Relaxed structures: CuNiO2

Biaxial strain was applied to CuNiO2 in the (001) plane. Positive strain is tensile. Indices refer to the conventional cell of the ordered crystal (C2/m). The atoms and the rest of the lattice relaxed, so that the only stress is the imposed one.

CuNiO2 (C2/m), spin-polarized, relaxed in N12 (VASP):
{"group": "C2/m", "cell": {"a": 5.233, "b": 2.821, "c": 5.497, "beta": 114.54}, "sites": [["Cu", "2a", 0, 0, 0], ["Ni", "2c", 0, 0, 0.5], ["O", "4i", 0.0912, 0.5, 0.2811]]}

CuNiO2 (C2/m), -1% biaxial strain in the (001) plane, spin-polarized, relaxed in r2SCAN (our DFT code) (doubtful):
{"group": "C2/m", "cell": {"a": 5.368, "b": 2.791, "c": 5.591, "beta": 115.89}, "sites": [["Cu", "2a", 0, 0, 0], ["Ni", "2c", 0, 0, 0.5], ["O", "4i", 0.0835, 0.5, 0.2706]]}

CuNiO2 (C2/m), -1% biaxial strain in the (001) plane, spin-polarized, relaxed in PBEsol (our DFT code):
{"group": "C2/m", "cell": {"a": 5.225, "b": 2.784, "c": 5.503, "beta": 113.22}, "sites": [["Cu", "2a", 0, 0, 0], ["Ni", "2c", 0, 0, 0.5], ["O", "4i", 0.0993, 0.5, 0.2814]]}

CuNiO2 (C2/m), -1% biaxial strain in the (001) plane, spin-polarized, relaxed in N12 (VASP):
{"group": "C2/m", "cell": {"a": 5.182, "b": 2.792, "c": 5.527, "beta": 113.98}, "sites": [["Cu", "2a", 0, 0, 0], ["Ni", "2c", 0, 0, 0.5], ["O", "4i", 0.0916, 0.5, 0.2813]]}

CuNiO2 (C2/m), -1% biaxial strain in the (001) plane, spin-polarized, relaxed in r2SCAN+rVV10 (our DFT code) (doubtful):
{"group": "C2/m", "cell": {"a": 5.329, "b": 2.787, "c": 5.59, "beta": 116.23}, "sites": [["Cu", "2a", 0, 0, 0], ["Ni", "2c", 0, 0, 0.5], ["O", "4i", 0.0808, 0.5, 0.2702]]}

CuNiO2 (C2/m), -0.5% biaxial strain in the (001) plane, spin-polarized, relaxed in r2SCAN (our DFT code) (doubtful):
{"group": "C2/m", "cell": {"a": 5.395, "b": 2.806, "c": 5.58, "beta": 116.16}, "sites": [["Cu", "2a", 0, 0, 0], ["Ni", "2c", 0, 0, 0.5], ["O", "4i", 0.0833, 0.5, 0.2708]]}

CuNiO2 (C2/m), -0.5% biaxial strain in the (001) plane, spin-polarized, relaxed in PBEsol (our DFT code):
{"group": "C2/m", "cell": {"a": 5.251, "b": 2.798, "c": 5.487, "beta": 113.53}, "sites": [["Cu", "2a", 0, 0, 0], ["Ni", "2c", 0, 0, 0.5], ["O", "4i", 0.0989, 0.5, 0.2813]]}

CuNiO2 (C2/m), -0.5% biaxial strain in the (001) plane, spin-polarized, relaxed in N12 (VASP):
{"group": "C2/m", "cell": {"a": 5.208, "b": 2.806, "c": 5.51, "beta": 114.23}, "sites": [["Cu", "2a", 0, 0, 0], ["Ni", "2c", 0, 0, 0.5], ["O", "4i", 0.0915, 0.5, 0.2812]]}

CuNiO2 (C2/m), -0.5% biaxial strain in the (001) plane, spin-polarized, relaxed in r2SCAN+rVV10 (our DFT code) (doubtful):
{"group": "C2/m", "cell": {"a": 5.356, "b": 2.801, "c": 5.579, "beta": 116.51}, "sites": [["Cu", "2a", 0, 0, 0], ["Ni", "2c", 0, 0, 0.5], ["O", "4i", 0.0805, 0.5, 0.2703]]}

CuNiO2 (C2/m), +0.5% biaxial strain in the (001) plane, spin-polarized, relaxed in r2SCAN (our DFT code) (doubtful):
{"group": "C2/m", "cell": {"a": 5.45, "b": 2.834, "c": 5.559, "beta": 116.7}, "sites": [["Cu", "2a", 0, 0, 0], ["Ni", "2c", 0, 0, 0.5], ["O", "4i", 0.0827, 0.5, 0.2711]]}

CuNiO2 (C2/m), +0.5% biaxial strain in the (001) plane, spin-polarized, relaxed in PBEsol (our DFT code):
{"group": "C2/m", "cell": {"a": 5.304, "b": 2.827, "c": 5.457, "beta": 114.17}, "sites": [["Cu", "2a", 0, 0, 0], ["Ni", "2c", 0, 0, 0.5], ["O", "4i", 0.0982, 0.5, 0.281]]}

CuNiO2 (C2/m), +0.5% biaxial strain in the (001) plane, spin-polarized, relaxed in N12 (VASP):
{"group": "C2/m", "cell": {"a": 5.261, "b": 2.835, "c": 5.484, "beta": 114.94}, "sites": [["Cu", "2a", 0, 0, 0], ["Ni", "2c", 0, 0, 0.5], ["O", "4i", 0.0903, 0.5, 0.2809]]}

CuNiO2 (C2/m), +0.5% biaxial strain in the (001) plane, spin-polarized, relaxed in r2SCAN+rVV10 (our DFT code) (doubtful):
{"group": "C2/m", "cell": {"a": 5.411, "b": 2.83, "c": 5.558, "beta": 117.07}, "sites": [["Cu", "2a", 0, 0, 0], ["Ni", "2c", 0, 0, 0.5], ["O", "4i", 0.0799, 0.5, 0.2706]]}

CuNiO2 (C2/m), +1% biaxial strain in the (001) plane, spin-polarized, relaxed in r2SCAN (our DFT code) (doubtful):
{"group": "C2/m", "cell": {"a": 5.477, "b": 2.848, "c": 5.549, "beta": 116.97}, "sites": [["Cu", "2a", 0, 0, 0], ["Ni", "2c", 0, 0, 0.5], ["O", "4i", 0.0825, 0.5, 0.2712]]}

CuNiO2 (C2/m), +1% biaxial strain in the (001) plane, spin-polarized, relaxed in PBEsol (our DFT code):
{"group": "C2/m", "cell": {"a": 5.331, "b": 2.841, "c": 5.443, "beta": 114.5}, "sites": [["Cu", "2a", 0, 0, 0], ["Ni", "2c", 0, 0, 0.5], ["O", "4i", 0.0978, 0.5, 0.2809]]}

CuNiO2 (C2/m), +1% biaxial strain in the (001) plane, spin-polarized, relaxed in N12 (VASP):
{"group": "C2/m", "cell": {"a": 5.287, "b": 2.849, "c": 5.466, "beta": 115.12}, "sites": [["Cu", "2a", 0, 0, 0], ["Ni", "2c", 0, 0, 0.5], ["O", "4i", 0.0906, 0.5, 0.2806]]}

CuNiO2 (C2/m), +1% biaxial strain in the (001) plane, spin-polarized, relaxed in r2SCAN+rVV10 (our DFT code) (doubtful):
{"group": "C2/m", "cell": {"a": 5.438, "b": 2.844, "c": 5.547, "beta": 117.35}, "sites": [["Cu", "2a", 0, 0, 0], ["Ni", "2c", 0, 0, 0.5], ["O", "4i", 0.0796, 0.5, 0.2707]]}

CuNiO2 (C2/m), +1% biaxial strain in the (001) plane, other dimensions held, spin-polarized, relaxed in r2SCAN (our DFT code) (doubtful):
{"group": "C2/m", "cell": {"a": 5.477, "b": 2.848, "c": 5.579, "beta": 116.62}, "sites": [["Cu", "2a", 0, 0, 0], ["Ni", "2c", 0, 0, 0.5], ["O", "4i", 0.0836, 0.5, 0.2709]]}

CuNiO2 (C2/m), +1% biaxial strain in the (001) plane, other dimensions held, spin-polarized, relaxed in PBEsol (our DFT code):
{"group": "C2/m", "cell": {"a": 5.331, "b": 2.841, "c": 5.481, "beta": 114.05}, "sites": [["Cu", "2a", 0, 0, 0], ["Ni", "2c", 0, 0, 0.5], ["O", "4i", 0.0995, 0.5, 0.2809]]}

CuNiO2 (C2/m), +1% biaxial strain in the (001) plane, other dimensions held, spin-polarized, relaxed in N12 (VASP):
{"group": "C2/m", "cell": {"a": 5.287, "b": 2.849, "c": 5.506, "beta": 114.77}, "sites": [["Cu", "2a", 0, 0, 0], ["Ni", "2c", 0, 0, 0.5], ["O", "4i", 0.0923, 0.5, 0.281]]}

CuNiO2 (C2/m), +1% biaxial strain in the (001) plane, other dimensions held, spin-polarized, relaxed in r2SCAN+rVV10 (our DFT code) (doubtful):
{"group": "C2/m", "cell": {"a": 5.438, "b": 2.844, "c": 5.58, "beta": 117.03}, "sites": [["Cu", "2a", 0, 0, 0], ["Ni", "2c", 0, 0, 0.5], ["O", "4i", 0.0808, 0.5, 0.2705]]}
